Orthorhombic Mo3W5 from first principles

This crystal was modelled from Nb3W5 (Pmm2; itself made from W by substitution) by replacing Nb by Mo.

Structure relaxed by r2SCAN in a DFT program. Relaxed separately: PBEsol.

Computing times, on virtual CPUs of a shared AMD EPYC server
Method | k-points | One run
r2SCAN | 8×8×8 | 2.6 min on 1 CPU
PBEsol | 8×8×8 | 96 s on 1 CPU
r2SCAN+SOC | 8×8×8 | 4.5 min on 6 CPUs
HSE06 | 7×7×7 | 2.8 min on 8 CPUs
One run is the wall time to compute the 8-atom cell from scratch, at fixed geometry with those k-points, plus any analysis of its bands, orbitals and charges, which differs between methods.

The resistivity is only the part that phonons cause in a perfect, ordered crystal, by the Boltzmann equation with harmonic phonons and no thermal expansion. In tests, half of 74 compounds measured 1.1 to 2 times r2SCAN's value, or 1.2 to 2.1 times PBEsol's, in part from their defects. A quarter measured more, carbides often several times as much, and a few about a third less than was computed. Spin-orbit coupling is left out, and can matter with W: in tests with Ta, W, Re, Ir and Pt, leaving it out put the resistivity 4 to 36% low. The mean over directions is the inverse of the mean conductivity, and is near a polycrystal's value.

Formation energy (eV/atom): r2SCAN gives 0.102, PBEsol gives 0.086
Volume per atom (Å³): r2SCAN gives 16.04, PBEsol gives 15.81
Resistivity from phonons at 300 K (mean over directions), in μΩ cm: r2SCAN gives 15.6, PBEsol gives 16.5
Bulk modulus (GPa): PBEsol gives 301

It has no band gap in r2SCAN, and the states at the Fermi level are mainly W d and Mo d. It has none in HSE06 either.

At 0 K, r2SCAN finds no imaginary vibration in a supercell of 64 atoms. In r2SCAN it is unstable against its elements.

data_Mo3W5
_symmetry_space_group_name_H-M 'Pmm2'
_symmetry_Int_Tables_number 25
_cell_length_a 5.026
_cell_length_b 5.063
_cell_length_c 5.044
_cell_angle_alpha 90
_cell_angle_beta 90
_cell_angle_gamma 90
loop_
_atom_site_label
_atom_site_fract_x
_atom_site_fract_y
_atom_site_fract_z
Mo1 0 0.5 0.75
Mo2 0.2501 0 0.4991
W1 0 0.5 0.2495
W2 0.5 0.2501 0.0011
W3 0 0 0.9993
W4 0.5 0.5 0.5007